Relaxed structures: Ca4RuN4

In Ca4RuN4, a fraction x of the Ca atoms was replaced by Sr. Every composition used one cell of 18 atoms with 8 of these sites, and the atoms and the lattice relaxed.

Ca4RuN4 (P-1), relaxed in r2SCAN:
{"group": "P-1", "cell": {"a": 6.022, "b": 6.035, "c": 8.571, "alpha": 87.5, "beta": 70.19, "gamma": 69.33}, "sites": [["Ca", "2i", 0.0711, 0.2074, 0.8791], ["Ca", "2i", 0.2314, 0.7833, 0.3466], ["Ca", "2i", 0.309, 0.2735, 0.4809], ["Ca", "2i", 0.439, 0.2662, 0.0684], ["N", "2i", 0.0797, 0.4768, 0.2981], ["N", "2i", 0.1991, 0.0173, 0.1172], ["N", "2i", 0.2306, 0.9458, 0.6094], ["N", "2i", 0.3293, 0.4998, 0.8385], ["Ru", "2i", 0.118, 0.6996, 0.7436]]}

Ca4RuN4 (P-1), relaxed in PBEsol:
{"group": "P-1", "cell": {"a": 5.957, "b": 5.993, "c": 8.5, "alpha": 87.57, "beta": 70.16, "gamma": 69.53}, "sites": [["Ca", "2i", 0.0732, 0.2109, 0.8791], ["Ca", "2i", 0.2344, 0.7818, 0.3472], ["Ca", "2i", 0.3112, 0.2726, 0.4796], ["Ca", "2i", 0.4425, 0.2666, 0.0681], ["N", "2i", 0.0797, 0.4782, 0.2978], ["N", "2i", 0.1975, 0.0184, 0.1182], ["N", "2i", 0.2298, 0.9478, 0.6112], ["N", "2i", 0.3291, 0.4978, 0.8376], ["Ru", "2i", 0.1132, 0.703, 0.7436]]}

Ca4RuN4 (P-1), relaxed in HSE06:
{"group": "P-1", "cell": {"a": 6.029, "b": 6.036, "c": 8.592, "alpha": 70.11, "beta": 87.33, "gamma": 69.12}, "sites": [["Ca", "2i", 0.2041, 0.0704, 0.8783], ["Ca", "2i", 0.2152, 0.7708, 0.6539], ["Ca", "2i", 0.2655, 0.436, 0.0686], ["Ca", "2i", 0.2733, 0.3064, 0.4819], ["N", "2i", 0.0172, 0.199, 0.1165], ["N", "2i", 0.0574, 0.7693, 0.3917], ["N", "2i", 0.4748, 0.0794, 0.2985], ["N", "2i", 0.4973, 0.6715, 0.1616], ["Ru", "2i", 0.3021, 0.8799, 0.2559]]}

Sr3Ca5Ru2N8 (P1), relaxed in PBEsol:
18
Lattice="6.0949 -0.1006 0.0433 2.1779 5.6921 0.0869 1.6972 2.5477 8.1774" pbc="T T T"
Ca 5.633 2.973 0.565
N 7.608 4.097 1.124
Sr 3.548 5.813 1.109
N 3.857 1.32 1.487
Ru 6.582 5.414 2.251
N 5.027 4.29 2.481
Ca 2.816 3.282 2.911
N 8.239 5.496 3.378
Sr 5.656 2.257 3.893
Ca 4.247 5.744 4.351
N 1.748 2.387 5.032
Ca 7.115 4.855 5.412
N 4.927 3.877 5.77
Ru 3.377 2.71 6.096
N 6.353 6.902 6.875
Ca 6.401 2.455 7.199
N 2.248 4.063 7.167
Sr 4.349 5.317 7.668

Sr3Ca5Ru2N8 (P1), relaxed in HSE06:
18
Lattice="6.1322 -0.0779 0.0423 2.2134 5.7497 0.0865 1.7156 2.575 8.273" pbc="T T T"
Ca 5.691 3.048 0.586
N 7.675 4.145 1.129
Sr 3.548 5.85 1.122
N 3.898 1.33 1.484
Ru 6.639 5.526 2.272
N 5.085 4.349 2.5
Ca 2.848 3.355 2.94
N 8.289 5.582 3.434
Sr 5.719 2.326 3.95
Ca 4.302 5.797 4.373
N 1.794 2.428 5.072
Ca 7.189 4.889 5.475
N 4.946 3.935 5.81
Ru 3.426 2.706 6.178
N 6.375 6.997 6.994
Ca 6.497 2.512 7.273
N 2.255 4.119 7.268
Sr 4.376 5.325 7.757

Sr5Ca3Ru2N8 (P1), relaxed in PBEsol:
18
Lattice="6.1593 -0.1322 0.0306 2.1742 5.8069 0.0057 1.684 2.4846 8.2082" pbc="T T T"
Ca 5.713 2.972 0.527
Sr 3.563 5.861 1.028
N 7.685 4.079 1.109
N 3.944 1.24 1.484
Ru 6.637 5.432 2.18
N 5.063 4.32 2.391
Ca 2.841 3.38 2.905
N 8.262 5.561 3.322
Sr 5.692 2.246 3.809
Sr 4.329 5.912 4.397
N 1.735 2.588 4.94
Ca 7.177 4.793 5.369
N 4.915 3.81 5.749
Ru 3.36 2.717 6.077
N 6.15 6.929 6.75
Sr 6.426 2.305 7.22
N 2.266 4.091 7.18
Sr 4.399 5.197 7.764

Sr5Ca3Ru2N8 (P1), relaxed in HSE06:
18
Lattice="6.2008 -0.1061 0.0474 2.2142 5.8453 0.0311 1.7286 2.5316 8.332" pbc="T T T"
Ca 5.771 3.046 0.574
Sr 3.57 5.884 1.066
N 7.759 4.11 1.16
N 3.981 1.254 1.474
Ru 6.702 5.54 2.235
N 5.124 4.368 2.445
Ca 2.878 3.439 2.951
N 8.318 5.645 3.415
Sr 5.771 2.332 3.914
Sr 4.382 5.933 4.445
N 1.813 2.602 5.015
Ca 7.272 4.841 5.482
N 4.983 3.874 5.855
Ru 3.428 2.725 6.191
N 6.241 7.041 6.955
Sr 6.542 2.387 7.343
N 2.307 4.173 7.296
Sr 4.45 5.244 7.877

Sr3CaRuN4 (P1), relaxed in PBEsol:
18
Lattice="6.7462 0.3098 -0.3812 2.7959 5.7745 -0.2847 1.4753 2.3206 8.0284" pbc="T T T"
Ca 6.568 3.381 -0.052
N 8.654 4.585 0.318
Sr 4.19 5.625 0.727
N 4.819 1.823 0.98
Ru 7.78 5.901 1.492
N 6.301 5.233 2.372
N 9.467 5.904 2.553
Sr 3.033 3.018 2.779
Sr 6.25 2.634 3.173
Ca 4.681 5.803 4.09
Sr 7.974 5.332 4.602
N 1.574 2.4 4.839
N 4.617 3.409 5.04
Ru 3.228 2.482 5.902
N 6.443 6.64 6.406
Sr 6.793 2.736 6.656
N 2.268 3.768 7.08
Sr 4.516 4.972 7.305

Sr3CaRuN4 (P1), relaxed in HSE06:
18
Lattice="6.8077 0.2803 -0.3656 2.7979 5.7699 -0.247 1.4976 2.3628 8.0674" pbc="T T T"
Ca 6.603 3.34 -0.031
N 8.719 4.53 0.372
Sr 4.19 5.585 0.747
N 4.869 1.842 0.995
Ru 7.834 5.879 1.551
N 6.334 5.268 2.428
N 9.567 5.894 2.607
Sr 3.072 3.037 2.848
Sr 6.301 2.623 3.209
Ca 4.705 5.792 4.13
Sr 8.023 5.302 4.638
N 1.566 2.407 4.879
N 4.672 3.449 5.072
Ru 3.254 2.501 5.945
N 6.531 6.673 6.481
Sr 6.86 2.771 6.739
N 2.277 3.829 7.123
Sr 4.551 4.994 7.362

Sr4RuN4 (C2/c), relaxed in PBEsol:
{"group": "C2/c", "cell": {"a": 6.618, "b": 12.039, "c": 8.533, "beta": 106.29}, "sites": [["N", "8f", 0.0495, 0.2626, 0.1067], ["N", "8f", 0.2468, 0.4614, 0.3358], ["Ru", "4e", 0, 0.3822, 0.25], ["Sr", "8f", 0.1536, 0.1169, 0.9445], ["Sr", "8f", 0.2305, 0.3553, 0.6327]]}

Sr4RuN4 (C2/c), relaxed in HSE06:
{"group": "C2/c", "cell": {"a": 6.618, "b": 12.192, "c": 8.504, "beta": 106.45}, "sites": [["N", "8f", 0.0531, 0.2601, 0.1058], ["N", "8f", 0.2468, 0.4629, 0.3391], ["Ru", "4e", 0, 0.3811, 0.25], ["Sr", "8f", 0.1524, 0.116, 0.9436], ["Sr", "8f", 0.2341, 0.3566, 0.6273]]}
